Relaxed structures: ScPd5Ge2

In ScPd5Ge2, a fraction x of the Sc atoms was replaced by La. Every composition used one cell of 16 atoms with 2 of these sites, and the atoms and the lattice relaxed.

ScPd5Ge2 (Immm), relaxed in r2SCAN (VASP):
{"group": "Immm", "cell": {"a": 3.645, "b": 7.244, "c": 9.98}, "sites": [["Ge", "4j", 0, 0.5, 0.2499], ["Pd", "2d", 0, 0.5, 0], ["Pd", "8l", 0, 0.206, 0.3597], ["Sc", "2a", 0, 0, 0]]}

LaScPd10Ge4 (C2/m), relaxed in PBEsol (VASP):
{"group": "C2/m", "cell": {"a": 10.492, "b": 7.185, "c": 7.59, "beta": 111.09}, "sites": [["Ge", "4i", 0.2479, 0, 0.3844], ["Ge", "4i", 0.249, 0.5, 0.1347], ["La", "2a", 0, 0, 0], ["Pd", "2b", 0, 0.5, 0], ["Pd", "2d", 0, 0.5, 0.5], ["Pd", "8j", 0.139, 0.3003, 0.325], ["Pd", "8j", 0.1496, 0.3059, 0.8193], ["Sc", "2c", 0, 0, 0.5]]}

LaPd5Ge2 (C2/m), relaxed in r2SCAN (VASP):
{"group": "C2/m", "cell": {"a": 10.65, "b": 7.179, "c": 4.001, "beta": 112.0}, "sites": [["Ge", "4i", 0.2463, 0.5, 0.2466], ["La", "2a", 0, 0, 0], ["Pd", "2b", 0, 0.5, 0], ["Pd", "8j", 0.1479, 0.3069, 0.648]]}

LaPd5Ge2 (C2/m), relaxed in PBEsol (VASP):
{"group": "C2/m", "cell": {"a": 10.544, "b": 7.155, "c": 3.94, "beta": 111.9}, "sites": [["Ge", "4i", 0.2478, 0.5, 0.2478], ["La", "2a", 0, 0, 0], ["Pd", "2b", 0, 0.5, 0], ["Pd", "8j", 0.1473, 0.3074, 0.6473]]}
